Relaxed structures: TiSi

A uniaxial stress strained TiSi along [010]. Positive strain is tensile. The atoms and the rest of the lattice relaxed, so that the only stress is the imposed one.

TiSi (Pnma), relaxed in PBE (VASP):
{"group": "Pnma", "cell": {"a": 6.532, "b": 3.647, "c": 5.007}, "sites": [["Si", "4c", 0.0441, 0.25, 0.6458], ["Ti", "4c", 0.1761, 0.25, 0.1288]]}

TiSi (Pnma), -1.2% uniaxial strain along [010], relaxed in PBE (VASP):
{"group": "Pnma", "cell": {"a": 6.569, "b": 3.603, "c": 5.015}, "sites": [["Si", "4c", 0.0444, 0.25, 0.6461], ["Ti", "4c", 0.1761, 0.25, 0.1277]]}

TiSi (Pnma), -2.4% uniaxial strain along [010], relaxed in PBE (VASP):
{"group": "Pnma", "cell": {"a": 6.608, "b": 3.559, "c": 5.024}, "sites": [["Si", "4c", 0.0447, 0.25, 0.6464], ["Ti", "4c", 0.176, 0.25, 0.1267]]}

TiSi (Pnma), -3.6% uniaxial strain along [010], relaxed in PBE (VASP):
{"group": "Pnma", "cell": {"a": 6.649, "b": 3.516, "c": 5.034}, "sites": [["Si", "4c", 0.045, 0.25, 0.6469], ["Ti", "4c", 0.1758, 0.25, 0.1255]]}

TiSi (Pnma), -3.6% uniaxial strain along [010], relaxed in r2SCAN (VASP):
{"group": "Pnma", "cell": {"a": 6.618, "b": 3.504, "c": 5.019}, "sites": [["Si", "4c", 0.0451, 0.25, 0.6457], ["Ti", "4c", 0.1754, 0.25, 0.1253]]}

TiSi (Pnma), -3.6% uniaxial strain along [010], other dimensions held, relaxed in PBE (VASP):
{"group": "Pnma", "cell": {"a": 6.532, "b": 3.516, "c": 5.007}, "sites": [["Si", "4c", 0.0451, 0.25, 0.6463], ["Ti", "4c", 0.1749, 0.25, 0.1258]]}
